Relaxed structures: Bi2FeAlO6

In Bi2FeAlO6, one Al atom in 4 was replaced by Mg or Ge. All runs used one cell of 40 atoms, in which the atoms and the lattice relaxed.

Mg substituting for Al in Bi2FeAlO6 (R3), 1 in 4, spin-polarized, relaxed in PBEsol (VASP):
{"group": "R3", "cell": {"a": 10.978, "c": 13.599}, "sites": [["Al", "9b", 0.1667, 0.3339, 0.0497], ["Bi", "3a", 0, 0, 0.4946], ["Bi", "3a", 0, 0, 0.9955], ["Bi", "9b", 0.1658, 0.8322, 0.3302], ["Bi", "9b", 0.1661, 0.8318, 0.8246], ["Fe", "3a", 0, 0, 0.2229], ["Fe", "9b", 0.166, 0.3354, 0.556], ["Mg", "3a", 0, 0, 0.723], ["O", "9b", 0.0004, 0.7172, 0.4513], ["O", "9b", 0.0017, 0.2141, 0.4497], ["O", "9b", 0.011, 0.7869, 0.9565], ["O", "9b", 0.0134, 0.2907, 0.9561], ["O", "9b", 0.0475, 0.1641, 0.1171], ["O", "9b", 0.0557, 0.8901, 0.6214], ["O", "9b", 0.1778, 0.1225, 0.2879], ["O", "9b", 0.1831, 0.0588, 0.7926]]}
